Relaxed structures: GaP

The crystal structure of GaP was changed from zinc blende to R-3m, wurtzite or NiAs type. The composition was held, and the atoms and the lattice relaxed within each structure's symmetry.

GaP (F-43m), relaxed in LDA (Quantum ESPRESSO):
{"group": "F-43m", "cell": {"a": 5.387}, "sites": [["Ga", "4a", 0, 0, 0], ["P", "4c", 0.25, 0.25, 0.25]]}

GaP (P63mc), relaxed in LDA (Quantum ESPRESSO):
{"group": "P6_3mc", "cell": {"a": 3.796, "c": 6.262}, "sites": [["Ga", "2b", "1/3", "2/3", 0.0001], ["P", "2b", "1/3", "2/3", 0.3739]]}

GaP (P63/mmc), relaxed in LDA (Quantum ESPRESSO):
{"group": "P6_3/mmc", "cell": {"a": 3.533, "c": 6.016}, "sites": [["Ga", "2a", 0, 0, 0], ["P", "2c", "1/3", "2/3", 0.25]]}
